Computed properties of Nb4TiN5 (Amm2)

Nb4TiN5 was built from Nb4VN5 (Amm2; itself made from NbN by substitution) by replacing V by Ti.

The geometry is from PBEsol (our DFT code, 420 eV cutoff) under symmetry constraints. Values from r2SCAN (our DFT code) follow a separate relaxation.

Computing times, on virtual CPUs of a shared AMD EPYC server
Method | k-points | One run
PBEsol (our DFT code) | 12×7×7 | 1.7 min on 1 CPU
r2SCAN (our DFT code) | 12×7×7 | 2.5 min on 1 CPU
SCAN+rVV10 (VASP) | 12×7×7 | not given
HISS (our DFT code) | 11×7×7 | 2.2 min on 8 CPUs
One run is the wall time to compute the 10-atom cell from scratch, at fixed geometry with those k-points, plus any analysis of its bands, orbitals and charges, which differs between methods.

The resistivity is only the part that phonons cause in a perfect, ordered crystal, by the Boltzmann equation with harmonic phonons and no thermal expansion. In tests, half of 74 compounds measured 1.1 to 2 times r2SCAN's value, or 1.2 to 2.1 times PBEsol's, in part from their defects. A quarter measured more, carbides often several times as much, and a few about a third less than was computed. The mean over directions is the inverse of the mean conductivity, and is near a polycrystal's value.

The crystal is orthorhombic (Amm2). Its primitive cell in JSON:
{"lattice_angstrom": [[2.8209, 0.0, 0.0], [0.0, 7.3014, 2.5294], [0.0, -7.3014, 2.5294]], "species": ["N", "N", "N", "N", "N", "Ti", "Nb", "Nb", "Nb", "Nb"], "fractional": [[0.0, 0.932, 0.1285], [0.0, 0.5379, 0.5379], [0.0, 0.1285, 0.932], [0.0, 0.7336, 0.3346], [0.0, 0.3346, 0.7336], [0.5, 0.8659, 0.8659], [0.5, 0.2661, 0.4639], [0.5, 0.4639, 0.2661], [0.5, 0.0678, 0.6696], [0.5, 0.6696, 0.0678]]}

Method | Formation energy (eV/atom) | Volume per atom (Å³) | Resistivity from phonons at 300 K (mean over directions), in μΩ cm | Bulk modulus (GPa)
PBEsol | −1.378 | 10.42 | 26.7 | 322
r2SCAN | −1.374 | 10.62 | 33.6 | n/a

It has no band gap in PBEsol, and the states at the Fermi level are mainly Nb d. It has none in HISS either.

At 0 K, PBEsol finds no imaginary vibration in a supercell of 200 atoms.